Tetragonal Hf5ZrAs8 from first principles

This crystal was derived from Hf3N4 (I-43d) by replacing N by As, then replacing 16.7% of the Hf by Zr in an ordered pattern.

Structure relaxed by r2SCAN in a DFT program. Relaxed separately: the hybrid HSE06, PBEsol and the machine-learned potential PET-OMAD-S.

Computing times, on virtual CPUs of a shared AMD EPYC server
Method | k-points | One run
r2SCAN | 6×6×6 | 1.7 min on 2 CPUs
PBEsol | 6×6×6 | 2 min on 1 CPU
r2SCAN+SOC | 6×6×6 | 2.6 min on 4 CPUs
HSE06 | 6×6×6 | 82 s on 16 CPUs
PET-OMAD-S | n/a | under 1 s on 1 CPU
One run is the wall time to compute the 14-atom cell from scratch, at fixed geometry with those k-points, plus any analysis of its bands, orbitals and charges, which differs between methods.

HSE06 tends to make a metal's bands too wide and its moments too large, so a GGA is often nearer to measurement. The density of states is a broadened average over interpolated bands, and can be 20% or more from the value at the Fermi level itself.

Property | r2SCAN | HSE06 | PBEsol | PET-OMAD-S
Formation energy (eV/atom) | −0.936 | −0.964 | −0.874 | −0.877
Volume per atom (Å³) | 19.11 | 19.00 | 18.54 | 18.67
Bulk modulus (GPa) | n/a | n/a | 129 | 121
Density of states within 0.4 eV of E_F (states/eV per atom) | 0.17 | 0.12 | 0.22 | n/a
Shear modulus (GPa) | n/a | n/a | 71 | 65
Debye temperature from elasticity (K) | n/a | n/a | 332 | 317

It has no band gap in r2SCAN, and the states at the Fermi level are mainly As p and Hf d. It has none in HSE06 either.

At 0 K, r2SCAN finds no imaginary vibration at the zone centre.

The crystal is tetragonal (I-4). Its primitive cell in POSCAR format:
Hf5ZrAs8
1.0
-4.0606 4.0606 4.0569
4.0606 -4.0606 4.0569
4.0606 4.0606 -4.0569
As Zr Hf
8 1 5
Direct
0.1532 0.4993 0.0002
0.9971 0.6541 0.499
0.3459 0.3449 0.3431
0.5007 0.0009 0.654
0.9991 0.153 0.4998
0.6551 0.4982 0.001
0.5018 0.0029 0.1569
0.847 0.8468 0.846
0.375 0.625 0.75
0.6233 0.7499 0.3733
0.125 0.875 0.25
0.8766 0.25 0.1267
0.2501 0.1234 0.8734
0.75 0.3767 0.6266